InPS2 (R-3m)

This crystal was modelled from InBiS2 (R-3m) by replacing Bi by P.

How was it computed?
VASP relaxed the cell in r2SCAN, with PBE PAW potentials (P, S, In_d), a 450 eV cutoff, Gaussian smearing of 0.1 eV. That geometry also served for the hybrid HSE06 (VASP) and RPA@r2SCAN (VASP). A copy was also relaxed with PBEsol (GPAW).

Computing times, on virtual CPUs of a shared Intel Xeon server
Method | k-points | One run
r2SCAN (VASP) | 12×12×12 | not given
r2SCAN (GPAW) | 12×12×12 | 11 min on 8 CPUs
PBEsol (GPAW) | 12×12×12 | 3.3 min on 6 CPUs
r2SCAN+D3(BJ) (VASP) | 12×12×12 | not given
OFR2 (VASP) | 12×12×12 | not given
HSE06 (VASP) | 10×10×10 | not given
RPA@r2SCAN (VASP) | n/a | not given
One run is the wall time to compute the 4-atom cell from scratch, at fixed geometry with those k-points, plus any analysis of its bands, orbitals and charges, which differs between methods. HSE06 (VASP) takes its exact exchange from every second k-point along each axis. The RPA's time for a cell covers about twenty starts of its program, on the primitive cell and several k-meshes, which count as one run.

A machine-learned potential finds that this structure, once disturbed, distorts and gains at least 380 meV per atom. The formation energy's elemental references include orthorhombic P and the S8 molecule. The RPA's numerical error is about 5 meV per atom in a crystal with a clear gap and 15 in one without, or at times three times that, so it doesn't resolve smaller differences. The Fermi velocity is from interpolated bands, which at times puts it 10 to 20% too low. HSE06 tends to make a metal's bands too wide and its moments too large, so a GGA is often nearer to measurement. The density of states is a broadened average over interpolated bands, and can be 20% or more from the value at the Fermi level itself.

Where are the atoms?
The crystal is trigonal (R-3m). Its primitive cell in POSCAR format:
InPS2
1.0
-1.8468 3.1987 0
1.8468 3.1987 0
-1.8468 -1.0662 -7.6898
S In P
2 1 1
Direct
0.1011 0.7977 0.6966
0.8989 0.2023 0.3034
0.5 0 0.5
0 0 0

What does the calculation predict?
Formation energy (eV/atom): r2SCAN gives −0.026, PBEsol gives −0.006, RPA@r2SCAN gives −0.068
Volume per atom (Å³): r2SCAN gives 22.71, PBEsol gives 22.03
Density of states at E_F (states/eV per atom): r2SCAN gives 0.23, HSE06 gives 0.19, PBEsol gives 0.23
Mean Fermi velocity (10⁵ m/s): r2SCAN gives 6.7, HSE06 gives 8.2, PBEsol gives 6.8

It has no band gap in r2SCAN, and the states at the Fermi level are mainly P p. It has none in HSE06 either.

What is known of its stability?
At 0 K, local-orbital PBEsol in the program SIESTA finds it unstable, with imaginary vibration at the zone centre (down to 262i cm⁻¹).